Relaxed structures: W4S7Se

In W4S7Se, one S atom in 28 (site 1 of 7) was replaced by Cl or I. All runs used one cell of 48 atoms, in which the atoms and the lattice relaxed.

Cl substituting for S (site 1 of 7) in W4S7Se (P3m1), 1 in 28, spin-polarized, relaxed in PBE+D3(BJ) (VASP):
{"group": "P3m1", "cell": {"a": 6.334, "c": 24.449}, "sites": [["Cl", "1a", 0, 0, 0.0528], ["S", "1a", 0, 0, 0.1862], ["S", "1a", 0, 0, 0.5622], ["S", "1a", 0, 0, 0.6906], ["S", "1b", "1/3", "2/3", 0.4433], ["S", "1b", "1/3", "2/3", 0.8097], ["S", "1b", "1/3", "2/3", 0.9384], ["S", "3d", 0, 0.5, 0.5622], ["S", "3d", 0.0012, 0.5006, 0.0584], ["S", "3d", 0.3332, 0.1666, 0.8099], ["S", "3d", 0.3333, 0.1667, 0.4433], ["S", "3d", 0.3337, 0.1668, 0.9383], ["S", "3d", 0.5, 0, 0.6906], ["S", "3d", 0.5014, 0.0028, 0.1875], ["Se", "1b", "1/3", "2/3", 0.3084], ["Se", "3d", 0.3332, 0.1666, 0.3084], ["W", "1a", 0, 0, 0.3795], ["W", "1a", 0, 0, 0.8741], ["W", "1b", "1/3", "2/3", 0.123], ["W", "1b", "1/3", "2/3", 0.6264], ["W", "3d", 0.0001, 0.5, 0.3796], ["W", "3d", 0.0003, 0.5002, 0.8741], ["W", "3d", 0.3333, 0.1667, 0.6264], ["W", "3d", 0.3373, 0.1686, 0.1231]]}

I substituting for S (site 1 of 7) in W4S7Se (P3m1), 1 in 28, relaxed in PBE+D3(BJ) (VASP):
{"group": "P3m1", "cell": {"a": 6.348, "c": 24.729}, "sites": [["I", "1a", 0, 0, 0.0437], ["S", "1a", 0, 0, 0.1897], ["S", "1a", 0, 0, 0.5618], ["S", "1a", 0, 0, 0.6886], ["S", "1b", "1/3", "2/3", 0.4442], ["S", "1b", "1/3", "2/3", 0.8062], ["S", "1b", "1/3", "2/3", 0.9338], ["S", "3d", 0, 0.5, 0.5618], ["S", "3d", 0, 0.5, 0.0641], ["S", "3d", 0.3328, 0.1664, 0.8065], ["S", "3d", 0.3334, 0.1667, 0.4442], ["S", "3d", 0.3355, 0.1678, 0.9332], ["S", "3d", 0.5, 0, 0.6886], ["S", "3d", 0.5006, 0.0012, 0.1916], ["Se", "1b", "1/3", "2/3", 0.3111], ["Se", "3d", 0.3332, 0.1666, 0.311], ["W", "1a", 0, 0, 0.3813], ["W", "1a", 0, 0, 0.8701], ["W", "1b", "1/3", "2/3", 0.1276], ["W", "1b", "1/3", "2/3", 0.6253], ["W", "3d", 0, 0.5, 0.3813], ["W", "3d", 0.001, 0.5005, 0.8698], ["W", "3d", 0.3333, 0.1667, 0.6253], ["W", "3d", 0.3379, 0.1689, 0.1281]]}
